Relaxed structures: Si3N4

In Si3N4, one N atom in 24 (site 1 of 2) was replaced by C or O. All runs used one cell of 42 atoms, in which the atoms and the lattice relaxed.

O substituting for N (site 1 of 2) in Si3N4 (P63/m), 1 in 24, relaxed in PBEsol (VASP):
{"group": "P-6", "cell": {"a": 7.59, "c": 8.85}, "sites": [["N", "1d", "1/3", "2/3", 0.5], ["N", "2g", 0, 0, 0.3297], ["N", "2h", "1/3", "2/3", 0.1658], ["N", "3j", 0.3637, 0.3623, 0], ["N", "3k", 0.3355, 0.0332, 0.5], ["N", "6l", 0.3346, 0.0323, 0.1663], ["N", "6l", 0.3686, 0.3646, 0.3333], ["O", "1a", 0, 0, 0], ["Si", "3j", 0.2717, 0.1045, 0], ["Si", "3k", 0.0721, 0.5653, 0.5], ["Si", "6l", 0.0729, 0.5667, 0.1673], ["Si", "6l", 0.2616, 0.1019, 0.3342]]}
